Orthorhombic MnFe2B4 from first principles

The starting structure is a calculated one from the Alexandria database (agm005968432).

Method
Structure relaxed by PBEsol in the program VASP. Also run on that structure: the hybrid HSE06 (our DFT code).

Computing times, on virtual CPUs of a shared AMD EPYC server
Method | k-points | One run
PBEsol (VASP) | 12×12×12 | not given
SCAN+rVV10 (VASP) | 12×12×12 | not given
r2SCAN+rVV10 (our DFT code) | 12×12×12 | 78 s on 1 CPU
HSE06 (our DFT code) | 10×10×10 | 60 s on 8 CPUs
PBEsol+DMFT (w2dynamics) | 14×14×14 | not given
One run is the wall time to compute the 7-atom cell from scratch, at fixed geometry with those k-points, plus any analysis of its bands, orbitals and charges, which differs between methods. DMFT's k-points and times are for primitive cells, which can have fewer atoms, and one run covers its bands and all the iterations of its loop.

The formation energy's elemental references include antiferromagnetic fcc Mn. The anisotropy is the energy with the spins across an axis, as a mean over such directions, less that with them along it. Here that axis is the orthorhombic axis of 12.58 Å. It is the spin-orbit part alone, with no dipolar or shape energy, for a perfectly ordered crystal at 0 K, from the magnetic force theorem on a finer k-mesh than the one listed (in the first method, 22×22×22). In tests on 17 metals, PBEsol gave the measured sign for 16, but came within a factor of two for only 10. HSE06 tends to make a metal's bands too wide and its moments too large, so a GGA is often nearer to measurement. Bulk MnFe2B4 was computed with parallel spins. At its relaxed geometry under PBEsol, the lower of two antiparallel starts ends within 15 meV per magnetic atom, so the true order is left open.

Structure
data_MnFe2B4
_symmetry_space_group_name_H-M 'Immm'
_symmetry_Int_Tables_number 71
_cell_length_a 2.868
_cell_length_b 2.933
_cell_length_c 12.583
_cell_angle_alpha 90
_cell_angle_beta 90
_cell_angle_gamma 90
loop_
_atom_site_label
_atom_site_fract_x
_atom_site_fract_y
_atom_site_fract_z
B1 0 0 0.4323
B2 0.5 0 0.1455
Mn1 0 0 0
Fe1 0 0.5 0.1853

Properties
Formation energy (eV/atom): PBEsol gives −0.405
Spin moment per atom (μB): PBEsol gives 0.54, HSE06 gives 1.01
Volume per atom (Å³): PBEsol gives 7.56
Magnetocrystalline anisotropy (positive for an easy axis), in meV/atom: PBEsol gives 0.033

It has no band gap in PBEsol, and the states at the Fermi level are mainly Fe d and Mn d. It has none in HSE06 either. LDA in our DFT code disagrees on the spin moment per atom, giving 0.26 μB. Dynamical mean-field theory (PBEsol+DMFT in w2dynamics; U = 6.6 eV and J = 0.82 eV on Fe d; U = 6 eV and J = 0.76 eV on Mn d) describes the paramagnet at 600 K. Such results depend on U and J. The paramagnet is a metal whose quasiparticles are damped, so its mass enhancement is rough. It has a mass enhancement of 2.8 and unscreened d moments of up to 1.1 μB.

Stability
At 0 K, PBEsol in our DFT code finds no imaginary vibration at the zone centre.